Relaxed structures: Mg4RhGa

In Mg4RhGa, one Ga atom in 4 was replaced by Zn, Cd or Pb. All runs used one cell of 24 atoms, in which the atoms and the lattice relaxed.

Zn substituting for Ga in Mg4RhGa (I4/mcm), 1 in 4, relaxed in r2SCAN (VASP):
{"group": "P4/m", "cell": {"a": 6.489, "c": 10.888}, "sites": [["Ga", "1b", 0, 0, 0.5], ["Ga", "1c", 0.5, 0.5, 0], ["Ga", "1d", 0.5, 0.5, 0.5], ["Mg", "8l", 0.1675, 0.6778, 0.1372], ["Mg", "8l", 0.1764, 0.3305, 0.3623], ["Rh", "2g", 0, 0, 0.2582], ["Rh", "2h", 0.5, 0.5, 0.2422], ["Zn", "1a", 0, 0, 0]]}

Zn substituting for Ga in Mg4RhGa (I4/mcm), 1 in 4, relaxed in PBEsol (VASP):
{"group": "P4/m", "cell": {"a": 6.498, "c": 10.816}, "sites": [["Ga", "1b", 0, 0, 0.5], ["Ga", "1c", 0.5, 0.5, 0], ["Ga", "1d", 0.5, 0.5, 0.5], ["Mg", "8l", 0.1669, 0.6768, 0.1373], ["Mg", "8l", 0.1745, 0.3316, 0.3622], ["Rh", "2g", 0, 0, 0.2575], ["Rh", "2h", 0.5, 0.5, 0.2431], ["Zn", "1a", 0, 0, 0]]}

Cd substituting for Ga in Mg4RhGa (I4/mcm), 1 in 4, relaxed in r2SCAN (VASP):
{"group": "P4/m", "cell": {"a": 6.521, "c": 10.969}, "sites": [["Cd", "1a", 0, 0, 0], ["Ga", "1b", 0, 0, 0.5], ["Ga", "1c", 0.5, 0.5, 0], ["Ga", "1d", 0.5, 0.5, 0.5], ["Mg", "8l", 0.1697, 0.6733, 0.1404], ["Mg", "8l", 0.1767, 0.3317, 0.3631], ["Rh", "2g", 0, 0, 0.2647], ["Rh", "2h", 0.5, 0.5, 0.2432]]}

Cd substituting for Ga in Mg4RhGa (I4/mcm), 1 in 4, relaxed in PBEsol (VASP):
{"group": "P4/m", "cell": {"a": 6.528, "c": 10.896}, "sites": [["Cd", "1a", 0, 0, 0], ["Ga", "1b", 0, 0, 0.5], ["Ga", "1c", 0.5, 0.5, 0], ["Ga", "1d", 0.5, 0.5, 0.5], ["Mg", "8l", 0.1686, 0.6729, 0.1404], ["Mg", "8l", 0.1752, 0.333, 0.3629], ["Rh", "2g", 0, 0, 0.2644], ["Rh", "2h", 0.5, 0.5, 0.2434]]}

Pb substituting for Ga in Mg4RhGa (I4/mcm), 1 in 4, relaxed in r2SCAN (VASP):
{"group": "P4/m", "cell": {"a": 6.577, "c": 10.951}, "sites": [["Ga", "1b", 0, 0, 0.5], ["Ga", "1c", 0.5, 0.5, 0], ["Ga", "1d", 0.5, 0.5, 0.5], ["Mg", "8l", 0.1716, 0.6668, 0.1435], ["Mg", "8l", 0.1764, 0.3336, 0.3633], ["Pb", "1a", 0, 0, 0], ["Rh", "2g", 0, 0, 0.2685], ["Rh", "2h", 0.5, 0.5, 0.2432]]}

Pb substituting for Ga in Mg4RhGa (I4/mcm), 1 in 4, relaxed in PBEsol (VASP):
{"group": "P4/m", "cell": {"a": 6.586, "c": 10.86}, "sites": [["Ga", "1b", 0, 0, 0.5], ["Ga", "1c", 0.5, 0.5, 0], ["Ga", "1d", 0.5, 0.5, 0.5], ["Mg", "8l", 0.1712, 0.6643, 0.1434], ["Mg", "8l", 0.1736, 0.3339, 0.3631], ["Pb", "1a", 0, 0, 0], ["Rh", "2g", 0, 0, 0.2665], ["Rh", "2h", 0.5, 0.5, 0.2462]]}
